Relaxed structures: Ba2Au4Zn3Ga

One point defect at a time was put into Ba2Au4Zn3Ga: Zn vacancy (5-fold site); Au vacancy (site 1 of 3); H interstitial. The perfect cell has 30 atoms. Its lattice was held, and the atoms relaxed.

A neutral Zn vacancy (5-fold site) in Ba2Au4Zn3Ga (P-4m2), 30-atom cell, relaxed in r2SCAN:
29
Lattice="-4.7472 -4.7472 0 0 0 -10.0774 4.7472 -9.4945 0" pbc="T T T"
Au -0.007 -13.988 -10.069
Au 2.119 -11.858 -10.07
Au 0.007 -9.748 -10.069
Au 2.628 -7.131 -10.07
Zn -2.365 -9.497 -8.889
Zn 2.374 -9.494 -8.893
Zn -2.382 -4.744 -8.889
Ba 0.021 -7.128 -7.685
Ba -0.021 -2.367 -7.685
Ba 0 -11.868 -7.484
Au 2.374 -9.494 -6.236
Au -2.343 -4.782 -6.247
Au 2.343 -4.712 -6.247
Zn 2.249 -7.107 -5.059
Zn -2.249 -2.388 -5.059
Ga -0.022 -9.372 -5.049
Zn -2.374 -7.121 -5.023
Ga 0 -4.747 -5.017
Ga 0.022 -0.123 -5.049
Au 0 -11.868 -4.147
Au -0.031 -7.089 -3.739
Au 0.031 -2.405 -3.739
Ba 2.374 -9.494 -2.464
Ba -2.341 -9.539 -2.438
Ba -2.407 -4.702 -2.438
Zn 0.101 -7.227 -1.097
Zn -0.101 -2.267 -1.097
Au -2.374 -7.121 -0.033
Au 0 -4.747 -0.034

A neutral Zn vacancy (5-fold site) in Ba2Au4Zn3Ga (P-4m2), 30-atom cell, relaxed in PBEsol:
29
Lattice="-4.6749 -4.6749 0 0 0 -10.0608 4.6749 -9.3497 0" pbc="T T T"
Zn -2.33 -9.352 -8.874
Zn 2.337 -9.35 -8.875
Zn -2.344 -4.673 -8.874
Ba 0.024 -7.022 -7.676
Ba -0.024 -2.328 -7.676
Ba 0 -11.687 -7.461
Au -2.307 -4.709 -6.259
Au 2.307 -4.641 -6.259
Au 2.337 -9.35 -6.243
Ga -0.023 -9.218 -5.037
Zn -2.337 -7.012 -5.011
Zn 2.204 -6.996 -5.047
Ga 0 -4.675 -5.002
Zn -2.204 -2.354 -5.047
Ga 0.023 -0.132 -5.037
Au 0 -11.687 -4.13
Au -0.038 -6.974 -3.693
Au 0.038 -2.375 -3.693
Ba 2.337 -9.35 -2.47
Ba -2.302 -9.395 -2.434
Ba -2.373 -4.629 -2.434
Zn 0.117 -7.134 -1.073
Zn -0.117 -2.216 -1.073
Au -0.007 -13.749 -0.011
Au 2.062 -11.678 -0.013
Au 0.007 -9.625 -0.011
Au -2.337 -7.012 -0.041
Au 2.613 -7.021 -0.013
Au 0 -4.675 -0.041

A neutral Au vacancy (site 1 of 3) in Ba2Au4Zn3Ga (P-4m2), 30-atom cell, relaxed in r2SCAN:
{"group": "C222", "cell": {"a": 6.714, "b": 20.141, "c": 10.077}, "sites": [["Au", "2b", 0, 0.5, 0], ["Au", "4g", 0, 0.1641, 0], ["Au", "4g", 0, 0.3281, 0], ["Au", "4k", 0.25, 0.25, 0.3851], ["Au", "8l", 0.2497, 0.0821, 0.6209], ["Ba", "4k", 0.25, 0.25, 0.7519], ["Ba", "8l", 0.2455, 0.0819, 0.2408], ["Ga", "2d", 0, 0, 0.5], ["Ga", "4h", 0, 0.3361, 0.5], ["Zn", "2c", 0, 0.5, 0.5], ["Zn", "4h", 0, 0.1652, 0.5], ["Zn", "4k", 0.25, 0.25, 0.124], ["Zn", "8l", 0.2444, 0.4153, 0.8826]]}

A neutral Au vacancy (site 1 of 3) in Ba2Au4Zn3Ga (P-4m2), 30-atom cell, relaxed in PBEsol:
{"group": "C222", "cell": {"a": 6.611, "b": 19.834, "c": 10.061}, "sites": [["Au", "2b", 0, 0.5, 0], ["Au", "4g", 0, 0.1665, 0], ["Au", "4g", 0, 0.3288, 0], ["Au", "4k", 0.25, 0.25, 0.385], ["Au", "8l", 0.2493, 0.0819, 0.6241], ["Ba", "4k", 0.25, 0.25, 0.7514], ["Ba", "8l", 0.2473, 0.0821, 0.2409], ["Ga", "2d", 0, 0, 0.5], ["Ga", "4h", 0, 0.3365, 0.5], ["Zn", "2c", 0, 0.5, 0.5], ["Zn", "4h", 0, 0.1646, 0.5], ["Zn", "4k", 0.25, 0.25, 0.1268], ["Zn", "8l", 0.2492, 0.416, 0.8839]]}

A neutral H interstitial in Ba2Au4Zn3Ga (P-4m2), 30-atom cell, relaxed in r2SCAN:
31
Lattice="-4.7472 -4.7472 0 0 0 -10.0774 4.7472 -9.4945 0" pbc="T T T"
Au 0.091 -9.458 -10.025
Au 2.417 -7.163 -10.044
Au -2.277 -7.123 -10.049
Au -4.666 -4.77 -10.025
Au 0.058 -4.802 -10.041
Au -2.287 -2.399 -10.036
Zn -2.301 -9.519 -8.87
Zn 2.452 -9.529 -8.824
Zn -2.296 -4.766 -8.819
Ba 0.072 -11.892 -7.561
Ba 0.072 -7.161 -7.562
Ba 0.086 -2.414 -7.594
Au -2.31 -9.502 -6.235
Au 2.459 -9.477 -6.189
Au -2.294 -4.741 -6.177
Ga 0.075 -0.198 -5.097
Ga 0.079 -9.518 -5.028
Zn -2.319 -7.14 -5.008
Zn 2.452 -7.099 -5.002
Ga 0.077 -4.798 -5.033
Zn -2.276 -2.364 -5.004
Au 0.067 -7.15 -3.834
Au 0.075 -2.508 -3.77
Au 0.088 -11.739 -3.74
H 0.078 -13.586 -3.543
Ba -2.297 -9.507 -2.424
Ba 2.48 -9.509 -2.446
Ba -2.325 -4.77 -2.449
Zn 0.075 -7.134 -1.215
Zn 0.069 -11.844 -1.078
Zn 0.082 -2.416 -1.145

A neutral H interstitial in Ba2Au4Zn3Ga (P-4m2), 30-atom cell, relaxed in PBEsol:
31
Lattice="-4.6749 -4.6749 0 0 0 -10.0608 4.6749 -9.3497 0" pbc="T T T"
Au 0.085 -9.3 -10.014
Au 2.373 -7.058 -10.032
Au -2.236 -7.02 -10.03
Au -4.587 -4.687 -10.013
Au 0.055 -4.718 -10.025
Au -2.252 -2.379 -10.025
Zn -2.27 -9.378 -8.847
Zn 2.419 -9.391 -8.812
Zn -2.259 -4.701 -8.787
Ba 0.071 -11.704 -7.562
Ba 0.081 -2.364 -7.579
Ba 0.073 -7.053 -7.543
Au -2.267 -9.361 -6.245
Au 2.412 -9.338 -6.207
Au -2.254 -4.671 -6.181
Ga 0.069 -0.142 -5.091
Ga 0.074 -9.393 -5.01
Zn -2.286 -7.037 -5.003
Zn 2.426 -6.999 -4.997
Ga 0.087 -4.709 -5.023
Zn -2.251 -2.328 -4.998
Au 0.071 -7.041 -3.826
Au 0.07 -2.435 -3.755
Au 0.085 -11.611 -3.729
H 0.073 -13.411 -3.442
Ba -2.262 -9.361 -2.423
Ba 2.42 -9.375 -2.436
Ba -2.268 -4.704 -2.446
Zn 0.073 -7.014 -1.234
Zn 0.086 -2.366 -1.154
Zn 0.063 -11.659 -1.096
